Relaxed structures: Zr6CN5

The amount of O in Zr6CN5 was varied, by putting it in place of one N atom (site 3 of 3) in cells of 24 and 12 atoms. In each cell the atoms and the lattice relaxed.

Zr6CN5 (Cmmm), relaxed in r2SCAN (VASP):
{"group": "Cmmm", "cell": {"a": 4.599, "b": 13.841, "c": 4.613}, "sites": [["C", "2a", 0, 0, 0], ["N", "2c", 0, 0.5, 0.5], ["N", "4i", 0, 0.3322, 0], ["N", "4j", 0, 0.1689, 0.5], ["Zr", "2b", 0, 0.5, 0], ["Zr", "2d", 0, 0, 0.5], ["Zr", "4i", 0, 0.1645, 0], ["Zr", "4j", 0, 0.3353, 0.5]]}

O substituting for N (site 3 of 3) in Zr6CN5 (Cmmm), 10% O, relaxed in r2SCAN (VASP):
{"group": "C2/m", "cell": {"a": 9.202, "b": 9.209, "c": 7.309, "beta": 108.35}, "sites": [["C", "4e", 0.25, 0.25, 0], ["N", "2b", 0, 0.5, 0], ["N", "4i", 0.166, 0, 0.6662], ["N", "4i", 0.1679, 0.5, 0.6673], ["N", "8j", 0.0838, 0.2485, 0.3345], ["O", "2a", 0, 0, 0], ["Zr", "4g", 0, 0.2563, 0], ["Zr", "4i", 0.0839, 0.5, 0.3338], ["Zr", "4i", 0.0857, 0, 0.3449], ["Zr", "4i", 0.2448, 0.5, 0.0023], ["Zr", "8j", 0.1678, 0.2508, 0.6714]]}

O substituting for N (site 3 of 3) in Zr6CN5 (Cmmm), 10% O, relaxed in PBEsol (Quantum ESPRESSO):
{"group": "C2/m", "cell": {"a": 9.129, "b": 9.133, "c": 7.246, "beta": 108.36}, "sites": [["C", "4e", 0.25, 0.25, 0], ["N", "2b", 0, 0.5, 0], ["N", "4i", 0.1661, 0, 0.6661], ["N", "4i", 0.1677, 0.5, 0.6672], ["N", "8j", 0.0836, 0.2488, 0.3338], ["O", "2a", 0, 0, 0], ["Zr", "4g", 0, 0.2557, 0], ["Zr", "4i", 0.0836, 0.5, 0.3336], ["Zr", "4i", 0.0855, 0, 0.3433], ["Zr", "4i", 0.2453, 0.5, 0.0019], ["Zr", "8j", 0.1674, 0.2506, 0.6697]]}

O substituting for N (site 3 of 3) in Zr6CN5 (Cmmm), 20% O, relaxed in r2SCAN (VASP):
12
Lattice="-4.5986 0 0 0 0 -4.6008 -2.2993 -6.9359 0" pbc="T T T"
Zr -4.599 -4.551 -2.3
N -2.299 -4.63 -2.3
Zr -2.299 -2.385 -2.3
N -4.599 -2.306 -2.3
O -2.299 0 -2.3
Zr 0 0 -2.3
Zr -2.299 -4.656 0
N -4.599 -4.612 0
Zr -4.599 -2.28 0
N -2.299 -2.324 0
Zr -2.299 0 0
C 0 0 0

O substituting for N (site 3 of 3) in Zr6CN5 (Cmmm), 20% O, relaxed in PBEsol (Quantum ESPRESSO):
12
Lattice="-4.5625 0 0 0 0 -4.5633 -2.2812 -6.8754 0" pbc="T T T"
N -2.281 -4.587 -2.282
Zr -4.562 -4.521 -2.282
Zr -2.281 -2.354 -2.282
N -4.562 -2.288 -2.282
O -2.281 0 -2.282
Zr 0 0 -2.282
N -4.562 -4.575 0
Zr -2.281 -4.605 0
Zr -4.562 -2.271 0
N -2.281 -2.301 0
Zr -2.281 0 0
C 0 0 0
